Tetragonal PdZnAl4 from first principles

The starting structure is that of Al2Cu (I4/mcm), with Cu replaced by equal parts of Pd and Zn in one ordered arrangement.

Method
The geometry is from PBE (GPAW, 500 eV cutoff) under symmetry constraints. Values from the machine-learned potential PET-OMat-S follow a separate relaxation.

Computing times, on virtual CPUs of a shared server
Method | k-points | One run
PBE (GPAW) | 9×9×9 | 1.9 min on 2 CPUs
PET-OMat-S | n/a | under 1 s on 1 CPU
One run is the wall time to compute the 6-atom cell from scratch, at fixed geometry with those k-points, plus any analysis of its bands, orbitals and charges, which differs between methods.

The density of states is a broadened average over interpolated bands, and can be 20% or more from the value at the Fermi level itself.

Structure
The crystal is tetragonal (I422). Its primitive cell in POSCAR format:
PdZnAl4
1.0
-3.1185 3.1185 2.5106
3.1185 -3.1185 2.5106
3.1185 3.1185 -2.5106
Al Zn Pd
4 1 1
Direct
0.5969 0.4031 0.5
0.4031 0.9031 0.8061
0.0969 0.5969 0.1939
0.9031 0.0969 0.5
0 0 0
0.5 0.5 0

Properties
Property | Method and value
Formation energy (eV/atom) | PBE gives −0.280, PET-OMat-S gives −0.270
Volume per atom (Å³) | PBE gives 16.28, PET-OMat-S gives 16.26
Bulk modulus (GPa) | PET-OMat-S gives 95
Density of states at E_F (states/eV per atom) | PBE gives 0.37
Highest phonon at Γ (cm⁻¹) | PET-OMat-S gives 300

It has no band gap in PBE.

Stability
At 0 K, local-orbital PBE in the program CP2K finds no imaginary vibration at the zone centre.